Relaxed structures: SnSe

A uniaxial stress strained SnSe along [100]. Positive strain is tensile. The atoms and the rest of the lattice relaxed, so that the only stress is the imposed one.

SnSe (Pnma), +0.5% uniaxial strain along [100], relaxed in rev-vdW-DF2 (VASP):
{"group": "Pnma", "cell": {"a": 11.736, "b": 4.208, "c": 4.426}, "sites": [["Se", "4c", 0.1435, 0.25, 0.5257], ["Sn", "4c", 0.1212, 0.75, 0.0994]]}

SnSe (Pnma), +1% uniaxial strain along [100], relaxed in rev-vdW-DF2 (VASP):
{"group": "Pnma", "cell": {"a": 11.794, "b": 4.21, "c": 4.417}, "sites": [["Se", "4c", 0.1439, 0.25, 0.5268], ["Sn", "4c", 0.1218, 0.75, 0.099]]}

SnSe (Pnma), +1.5% uniaxial strain along [100], relaxed in rev-vdW-DF2 (VASP):
{"group": "Pnma", "cell": {"a": 11.852, "b": 4.21, "c": 4.411}, "sites": [["Se", "4c", 0.1443, 0.25, 0.5275], ["Sn", "4c", 0.1224, 0.75, 0.0983]]}

SnSe (Pnma), +1.5% uniaxial strain along [100], other dimensions held, relaxed in rev-vdW-DF2 (VASP):
{"group": "Pnma", "cell": {"a": 11.852, "b": 4.208, "c": 4.434}, "sites": [["Se", "4c", 0.1444, 0.25, 0.527], ["Sn", "4c", 0.1223, 0.75, 0.1006]]}
